Relaxed structures: SrMgInAl2

In SrMgInAl2, every In atom was replaced by Zn, Ga or Ag. Each began in the structure of SrMgInAl2, and the atoms and the lattice relaxed within its symmetry.

SrMgInAl2 (Imm2), relaxed in LDA (VASP):
{"group": "Imm2", "cell": {"a": 4.424, "b": 4.468, "c": 11.898}, "sites": [["Al", "2a", 0, 0, 0.609], ["Al", "2b", 0, 0.5, 0.2405], ["In", "2a", 0, 0, 0.3859], ["Mg", "2b", 0, 0.5, 0.7421], ["Sr", "2a", 0, 0, 0.9992]]}

SrMgInAl2 (Imm2), relaxed in TPSS (VASP):
{"group": "Imm2", "cell": {"a": 4.485, "b": 4.567, "c": 12.101}, "sites": [["Al", "2a", 0, 0, 0.6105], ["Al", "2b", 0, 0.5, 0.2398], ["In", "2a", 0, 0, 0.3862], ["Mg", "2b", 0, 0.5, 0.7407], ["Sr", "2a", 0, 0, 0.9996]]}

SrMgZnAl2 (Imm2), relaxed in PBEsol (our DFT code):
{"group": "Imm2", "cell": {"a": 4.381, "b": 4.413, "c": 11.495}, "sites": [["Al", "2a", 0, 0, 0.6034], ["Al", "2b", 0, 0.5, 0.2471], ["Mg", "2b", 0, 0.5, 0.7491], ["Sr", "2a", 0, 0, 0.9939], ["Zn", "2a", 0, 0, 0.3832]]}

SrMgZnAl2 (Imm2), relaxed in LDA (VASP):
{"group": "Imm2", "cell": {"a": 4.34, "b": 4.364, "c": 11.356}, "sites": [["Al", "2a", 0, 0, 0.6029], ["Al", "2b", 0, 0.5, 0.2477], ["Mg", "2b", 0, 0.5, 0.7498], ["Sr", "2a", 0, 0, 0.9938], ["Zn", "2a", 0, 0, 0.3826]]}

SrMgZnAl2 (Imm2), relaxed in TPSS (VASP):
{"group": "Imm2", "cell": {"a": 4.39, "b": 4.435, "c": 11.542}, "sites": [["Al", "2a", 0, 0, 0.6045], ["Al", "2b", 0, 0.5, 0.2461], ["Mg", "2b", 0, 0.5, 0.7485], ["Sr", "2a", 0, 0, 0.9937], ["Zn", "2a", 0, 0, 0.3839]]}

SrMgGaAl2 (Imm2), relaxed in PBEsol (our DFT code):
{"group": "Imm2", "cell": {"a": 4.381, "b": 4.418, "c": 11.544}, "sites": [["Al", "2a", 0, 0, 0.3963], ["Al", "2b", 0, 0.5, 0.2536], ["Ga", "2a", 0, 0, 0.6161], ["Mg", "2b", 0, 0.5, 0.7507], ["Sr", "2a", 0, 0, 0.0067]]}

SrMgGaAl2 (Imm2), relaxed in LDA (VASP):
{"group": "Imm2", "cell": {"a": 4.33, "b": 4.376, "c": 11.419}, "sites": [["Al", "2a", 0, 0, 0.3968], ["Al", "2b", 0, 0.5, 0.2532], ["Ga", "2a", 0, 0, 0.6163], ["Mg", "2b", 0, 0.5, 0.7501], ["Sr", "2a", 0, 0, 0.0069]]}

SrMgGaAl2 (Imm2), relaxed in TPSS (VASP):
{"group": "Imm2", "cell": {"a": 4.416, "b": 4.439, "c": 11.596}, "sites": [["Al", "2a", 0, 0, 0.3957], ["Al", "2b", 0, 0.5, 0.254], ["Ga", "2a", 0, 0, 0.6159], ["Mg", "2b", 0, 0.5, 0.7512], ["Sr", "2a", 0, 0, 0.0066]]}

SrMgAgAl2 (Imm2), relaxed in LDA (VASP):
{"group": "Imm2", "cell": {"a": 4.353, "b": 4.464, "c": 11.375}, "sites": [["Ag", "2a", 0, 0, 0.3811], ["Al", "2a", 0, 0, 0.6052], ["Al", "2b", 0, 0.5, 0.2475], ["Mg", "2b", 0, 0.5, 0.7467], ["Sr", "2a", 0, 0, 0.9962]]}

SrMgAgAl2 (Imm2), relaxed in TPSS (VASP):
{"group": "Imm2", "cell": {"a": 4.415, "b": 4.547, "c": 11.617}, "sites": [["Ag", "2a", 0, 0, 0.3826], ["Al", "2a", 0, 0, 0.6073], ["Al", "2b", 0, 0.5, 0.2453], ["Mg", "2b", 0, 0.5, 0.7454], ["Sr", "2a", 0, 0, 0.9961]]}

SrMgAgAl2 (Imm2), held on the lattice of SrMgInAl2, relaxed in r2SCAN (our DFT code):
{"group": "Imm2", "cell": {"a": 4.499, "b": 4.569, "c": 12.089}, "sites": [["Ag", "2a", 0, 0, 0.3834], ["Al", "2a", 0, 0, 0.608], ["Al", "2b", 0, 0.5, 0.2434], ["Mg", "2b", 0, 0.5, 0.7467], ["Sr", "2a", 0, 0, 0.9952]]}

SrMgAgAl2 (Imm2), held on the lattice of SrMgInAl2, relaxed in PBEsol (our DFT code):
{"group": "Imm2", "cell": {"a": 4.467, "b": 4.522, "c": 12.025}, "sites": [["Ag", "2a", 0, 0, 0.3832], ["Al", "2a", 0, 0, 0.6053], ["Al", "2b", 0, 0.5, 0.2455], ["Mg", "2b", 0, 0.5, 0.7473], ["Sr", "2a", 0, 0, 0.9954]]}

SrMgAgAl2 (Imm2), held on the lattice of SrMgInAl2, relaxed in LDA (VASP):
{"group": "Imm2", "cell": {"a": 4.425, "b": 4.469, "c": 11.898}, "sites": [["Ag", "2a", 0, 0, 0.3827], ["Al", "2a", 0, 0, 0.6047], ["Al", "2b", 0, 0.5, 0.2464], ["Mg", "2b", 0, 0.5, 0.748], ["Sr", "2a", 0, 0, 0.995]]}

SrMgAgAl2 (Imm2), held on the lattice of SrMgInAl2, relaxed in TPSS (VASP):
{"group": "Imm2", "cell": {"a": 4.485, "b": 4.566, "c": 12.101}, "sites": [["Ag", "2a", 0, 0, 0.3839], ["Al", "2a", 0, 0, 0.6072], ["Al", "2b", 0, 0.5, 0.2438], ["Mg", "2b", 0, 0.5, 0.7463], ["Sr", "2a", 0, 0, 0.9954]]}
